Computed properties of Mg2NiO3 (Immm)

The starting structure is a calculated one from the Open Quantum Materials Database.

How was it computed?
HSE06: hybrid DFT (our DFT code), gave the structure
r2SCAN: meta-GGA DFT (our DFT code), relaxed for itself
r2SCAN+SOC: meta-GGA DFT (VASP), at the HSE06 geometry

Computing times, on virtual CPUs of a shared AMD EPYC server
Method | k-points | One run
HSE06 (our DFT code) | 3×3×3 | 56 s on 1 CPU
r2SCAN (our DFT code) | 6×6×5 | 70 s on 1 CPU
r2SCAN+rVV10 (our DFT code) | 6×6×5 | 32 s on 1 CPU
r2SCAN+SOC (VASP) | 6×6×5 | not given
OFR2 (VASP) | 6×6×5 | not given
PBE0-1/3 (our DFT code) | 3×3×3 | 49 s on 1 CPU
PBEsol+DMFT (w2dynamics) | 14×14×14 | not given
One run is the wall time to compute the 12-atom cell from scratch, at fixed geometry with those k-points, plus any analysis of its bands, orbitals and charges, which differs between methods. Semilocal runs correct the energies, forces and stresses of HSE06 (our DFT code) and PBE0-1/3 (our DFT code) for a coarse k-mesh, and a single run's time leaves them out. DMFT's k-points and times are for primitive cells, which can have fewer atoms, and one run covers its bands and all the iterations of its loop.

The HSE06 k-mesh is coarse, which can put its gap about 0.05 eV off. Bulk Mg2NiO3 was computed with one antiparallel order, which can lower its symmetry. At its relaxed geometry under PBEsol, the parallel order ends about 140 meV per magnetic atom higher, and no other order was tried.

Where are the atoms?
{"space_group": "Immm (No. 71)", "abc_angstrom": [2.967, 4.19, 8.868], "angles": [90, 90, 90], "sites": [["O", "2d", 0, 0.5, 0], ["O", "4j", 0.5, 0, 0.1678], ["Mg", "4i", 0, 0, 0.3347], ["Ni", "2a", 0, 0, 0]]}

What is known of its stability?
At 0 K, HSE06 finds no imaginary vibration at the zone centre.

What does the calculation predict?
Band gap (eV): HSE06 gives 5.28, r2SCAN gives 3.02, r2SCAN+SOC gives 2.90
Formation energy (eV/atom): HSE06 gives −2.374, r2SCAN gives −2.378
Volume per atom (Å³): HSE06 gives 9.19, r2SCAN gives 9.18

In HSE06 the gap is indirect. PBE0-1/3 typically makes a semiconductor's gap 1.1 eV too wide. The hybrid PBE0-1/3 in our DFT code disagrees on the band gap, giving 7.24 eV. All-electron LDA in the program FLEUR disagrees on the band gap, giving 1.03 eV. Dynamical mean-field theory (PBEsol+DMFT in w2dynamics; U = 8.9 eV and J = 0.93 eV on Ni d; a static U of 8 eV on O p) describes the paramagnet at 600 K. Such results depend on U and J, and a gap is typically 0.6 eV off. The paramagnet is an insulator, whose states are 50% Ni d just below the gap and 90% just above. It has a gap of about 5.4 eV and unscreened d moments of up to 1.9 μB.

What has been measured?
The measured band gap is 4.5 eV (Doğan et al., 2024; on samples of about this composition whose sites are disordered), while HSE06 gives 5.28 eV.